Relaxed structures: SrCu4Sn2

Films of SrCu4Sn2 with (101) faces were cut to different thicknesses. Each has the bulk's composition, and bare surfaces. The in-plane lattice was held at the bulk's, and all atoms relaxed.

SrCu4Sn2 (I4/mcm), relaxed in r2SCAN:
{"group": "I4/mcm", "cell": {"a": 8.153, "c": 7.786}, "sites": [["Cu", "16l", 0.1326, 0.3674, 0.3398], ["Sn", "8h", 0.1634, 0.3366, 0], ["Sr", "4a", 0, 0, 0.25]]}

The (101) surface of SrCu4Sn2 (I4/mcm), 5.6 Å film, relaxed in r2SCAN:
14
Lattice="6.9567 0.0086 0 -2.1872 6.6039 0 0 0 18.2903" pbc="T T F"
Cu 3.844 2.905 6.989
Sn 2.122 4.833 7.168
Sr -1.201 5.59 7.369
Cu 3.687 0.642 7.879
Sn 6.107 2.063 7.936
Cu 1.737 2.344 8.212
Cu 3.345 6.252 9.1
Cu 3.624 3.8 9.19
Cu 0.462 1.095 10.078
Sn 3.049 1.385 10.354
Cu 5.469 2.807 10.411
Sr 1.213 4.454 10.922
Sn 4.847 5.219 11.122
Cu 5.312 0.543 11.301

The (101) surface of SrCu4Sn2 (I4/mcm), 5.6 Å film, relaxed in PBEsol:
14
Lattice="6.9017 0.0003 0 -2.1778 6.5491 0 0 0 18.2903" pbc="T T F"
Cu 3.795 2.916 6.918
Sn 2.056 4.779 7.193
Sr -1.233 5.642 7.41
Cu 3.673 0.667 7.777
Sn 6.018 2.129 8.014
Cu 1.727 2.319 8.208
Cu 3.674 3.754 9.149
Cu 3.228 6.203 9.142
Cu 0.451 1.088 10.082
Sn 3.062 1.279 10.277
Cu 5.407 2.741 10.513
Sr 1.233 4.314 10.88
Sn 4.846 5.177 11.097
Cu 5.285 0.492 11.373

The (101) surface of SrCu4Sn2 (I4/mcm), 8.4 Å film, relaxed in r2SCAN:
21
Lattice="6.9567 0.0086 0 -2.1872 6.6039 0 0 0 21.0869" pbc="T T F"
Cu 4.031 3.017 6.871
Sn 2.278 4.875 7.148
Sr -1.174 5.886 7.392
Cu 3.908 0.72 7.538
Cu 1.854 2.408 7.977
Sn 6.194 2.285 8.134
Cu 3.905 3.825 9.116
Cu 3.197 6.415 9.297
Sn 3.118 1.314 9.954
Cu 0.411 1.133 10.31
Sr 1.127 4.264 10.543
Cu 5.338 2.606 10.777
Sn 4.656 5.231 11.133
Cu 4.702 0.303 11.79
Cu 2.02 0.158 11.971
Sn -0.162 1.843 12.953
Cu -0.864 4.368 13.11
Cu 3.843 5.793 13.549
Sr 3.392 2.592 13.695
Sn 1.343 5.549 13.939
Cu 1.215 0.022 14.216

The (101) surface of SrCu4Sn2 (I4/mcm), 8.4 Å film, relaxed in PBEsol:
21
Lattice="6.9017 0.0003 0 -2.1778 6.5491 0 0 0 21.0869" pbc="T T F"
Cu 3.976 3.015 6.853
Sn 2.217 4.844 7.18
Sr -1.19 5.852 7.45
Cu 3.849 0.737 7.539
Cu 1.826 2.375 7.991
Sn 6.121 2.278 8.146
Cu 3.861 3.784 9.113
Cu 3.152 6.364 9.294
Sn 3.092 1.298 9.968
Cu 0.413 1.129 10.298
Sr 1.111 4.223 10.543
Cu 5.297 2.584 10.788
Sn 4.612 5.18 11.119
Cu 4.677 0.286 11.793
Cu 2.005 0.145 11.974
Sn -0.138 1.814 12.94
Cu -0.868 4.318 13.095
Cu 3.841 5.721 13.548
Sr 3.383 2.553 13.637
Sn 1.351 5.468 13.907
Cu 1.238 0.011 14.234

The (101) surface of SrCu4Sn2 (I4/mcm), 11.2 Å film, relaxed in r2SCAN:
28
Lattice="6.9567 0.0086 0 -2.1872 6.6039 0 0 0 23.8835" pbc="T T F"
Cu 3.909 2.843 6.881
Sn 2.157 4.683 7.161
Sr -1.292 5.69 7.338
Cu 3.791 0.55 7.582
Cu 1.771 2.212 8.048
Sn 6.105 2.128 8.055
Cu 3.757 3.679 9.142
Cu 3.134 6.253 9.29
Sn 3.051 1.143 10.048
Cu 0.401 0.969 10.145
Sr 0.987 4.21 10.52
Cu 5.297 2.455 10.632
Sn 4.622 5.082 11.131
Cu 4.835 0.181 11.773
Cu 1.751 0.094 12.111
Sn -0.222 1.797 12.752
Cu -0.898 4.424 13.251
Sr 3.412 2.669 13.364
Cu 3.999 5.911 13.739
Sn 1.348 5.737 13.835
Cu 1.265 0.627 14.594
Cu 0.642 3.201 14.742
Cu 2.628 4.668 15.836
Sn 5.251 4.76 15.829
Cu 0.609 6.329 16.301
Sr 5.692 1.189 16.545
Sn 2.242 2.196 16.723
Cu 0.49 4.037 17.003

The (101) surface of SrCu4Sn2 (I4/mcm), 11.2 Å film, relaxed in PBEsol:
28
Lattice="6.9017 0.0003 0 -2.1778 6.5491 0 0 0 23.8835" pbc="T T F"
Cu 3.847 2.844 6.877
Sn 2.09 4.659 7.202
Sr -1.313 5.661 7.409
Cu 3.723 0.569 7.588
Sn 6.024 2.126 8.079
Cu 1.732 2.188 8.063
Cu 3.708 3.646 9.148
Cu 3.078 6.207 9.298
Sn 3.016 1.134 10.061
Cu 0.383 0.97 10.155
Sr 0.974 4.173 10.535
Cu 5.247 2.447 10.654
Sn 4.572 5.034 11.131
Cu 4.788 0.177 11.774
Cu 1.746 0.089 12.109
Sn -0.216 1.781 12.752
Cu -0.891 4.368 13.23
Sr 3.383 2.642 13.349
Cu 3.974 5.844 13.729
Sn 1.34 5.681 13.823
Cu 1.278 0.608 14.586
Cu 0.648 3.169 14.736
Cu 2.625 4.626 15.82
Sn 5.234 4.689 15.805
Cu 0.633 6.245 16.295
Sr 5.67 1.153 16.475
Sn 2.266 2.156 16.681
Cu 0.51 3.971 17.007

The (101) surface of SrCu4Sn2 (I4/mcm), 14.0 Å film, relaxed in r2SCAN:
35
Lattice="6.9567 0.0086 0 -2.1872 6.6039 0 0 0 26.6801" pbc="T T F"
Cu 3.981 2.934 6.862
Sn 2.228 4.794 7.14
Sr -1.229 5.793 7.311
Cu 3.856 0.644 7.593
Cu 1.844 2.309 8.038
Sn 6.182 2.222 8.06
Cu 3.844 3.746 9.112
Cu 3.218 6.362 9.271
Sn 3.134 1.244 10.048
Cu 0.476 1.069 10.17
Sr 1.075 4.317 10.475
Cu 5.391 2.562 10.671
Sn 4.696 5.171 11.068
Cu 4.881 0.276 11.775
Cu 1.858 0.148 12.096
Sn -0.108 1.856 12.812
Cu -0.797 4.41 13.094
Sr 3.372 2.754 13.34
Cu 4.072 5.924 13.586
Sn 1.431 5.772 13.868
Cu 1.378 0.495 14.584
Cu 0.544 3.404 14.905
Sn 5.248 4.773 15.612
Cu 2.553 4.609 16.009
Sr 5.581 1.068 16.205
Cu 0.5 6.077 16.51
Sn 2.015 2.051 16.632
Cu -0.112 3.738 17.409
Cu 4.165 3.515 17.568
Cu 3.432 1.163 18.642
Sn 1.981 5.252 18.62
Cu 1.218 2.547 19.087
Sr -1.435 5.942 19.369
Sn 5.669 2.312 19.54
Cu 3.351 3.389 19.818

The (101) surface of SrCu4Sn2 (I4/mcm), 14.0 Å film, relaxed in PBEsol:
35
Lattice="6.9017 0.0003 0 -2.1778 6.5491 0 0 0 26.6801" pbc="T T F"
Cu 3.913 2.942 6.865
Sn 2.157 4.773 7.191
Sr -1.253 5.772 7.392
Cu 3.79 0.671 7.604
Sn 6.094 2.226 8.093
Cu 1.799 2.292 8.063
Cu 3.79 3.722 9.126
Cu 3.155 6.322 9.293
Sn 3.094 1.241 10.066
Cu 0.457 1.075 10.182
Sr 1.055 4.28 10.503
Cu 5.332 2.553 10.699
Sn 4.639 5.132 11.08
Cu 4.817 0.271 11.792
Cu 1.852 0.146 12.101
Sn -0.112 1.836 12.808
Cu -0.803 4.366 13.088
Sr 3.341 2.725 13.34
Cu 4.029 5.859 13.592
Sn 1.41 5.716 13.872
Cu 1.365 0.498 14.579
Cu 0.547 3.35 14.888
Sn 5.216 4.715 15.6
Cu 2.55 4.56 15.981
Sr 5.539 1.046 16.177
Cu 0.508 6.016 16.498
Sn 2.012 2.022 16.615
Cu -0.088 3.683 17.387
Cu 4.146 3.465 17.554
Cu 3.417 1.124 18.617
Sn 2 5.18 18.587
Cu 1.251 2.502 19.076
Sr -1.397 5.876 19.289
Sn 5.659 2.247 19.489
Cu 3.367 3.336 19.816
